Relaxed structures: Sn3Ge

A uniaxial stress strained Sn3Ge along [100]. Positive strain is tensile. The atoms and the rest of the lattice relaxed, so that the only stress is the imposed one.

Sn3Ge (C2/m), unstable to distortion according to a learned potential, relaxed in PBEsol (VASP):
{"group": "C2/m", "cell": {"a": 11.379, "b": 11.202, "c": 3.114, "beta": 90.08}, "sites": [["Ge", "4i", 0.1162, 0.5, 0.5597], ["Sn", "4i", 0.1337, 0, 0.5976], ["Sn", "8j", 0.1249, 0.2617, 0.8594]]}

Sn3Ge (C2/m), -1.5% uniaxial strain along [100], relaxed in PBEsol (VASP):
{"group": "C2/m", "cell": {"a": 11.208, "b": 11.29, "c": 3.121, "beta": 90.15}, "sites": [["Ge", "4i", 0.1159, 0.5, 0.5838], ["Sn", "4i", 0.1341, 0, 0.6145], ["Sn", "8j", 0.1249, 0.261, 0.8422]]}

Sn3Ge (C2/m), -0.75% uniaxial strain along [100], relaxed in PBEsol (VASP):
{"group": "C2/m", "cell": {"a": 11.293, "b": 11.243, "c": 3.119, "beta": 90.11}, "sites": [["Ge", "4i", 0.1162, 0.5, 0.5707], ["Sn", "4i", 0.1338, 0, 0.6055], ["Sn", "8j", 0.1249, 0.2614, 0.8516]]}

Sn3Ge (C2/m), +0.75% uniaxial strain along [100], relaxed in PBEsol (VASP):
{"group": "C2/m", "cell": {"a": 11.464, "b": 11.17, "c": 3.108, "beta": 90.08}, "sites": [["Ge", "4i", 0.1161, 0.5, 0.5522], ["Sn", "4i", 0.1337, 0, 0.59], ["Sn", "8j", 0.1249, 0.2619, 0.8666]]}

Sn3Ge (C2/m), +1.5% uniaxial strain along [100], relaxed in PBEsol (VASP):
{"group": "C2/m", "cell": {"a": 11.549, "b": 11.125, "c": 3.105, "beta": 90.01}, "sites": [["Ge", "4i", 0.116, 0.5, 0.5386], ["Sn", "4i", 0.1336, 0, 0.5806], ["Sn", "8j", 0.1249, 0.2623, 0.8746]]}

Sn3Ge (C2/m), +1.5% uniaxial strain along [100], other dimensions held, relaxed in PBEsol (VASP):
{"group": "C2/m", "cell": {"a": 11.549, "b": 11.202, "c": 3.114, "beta": 90.09}, "sites": [["Ge", "4i", 0.1158, 0.5, 0.551], ["Sn", "4i", 0.1339, 0, 0.5888], ["Sn", "8j", 0.1249, 0.2621, 0.8701]]}
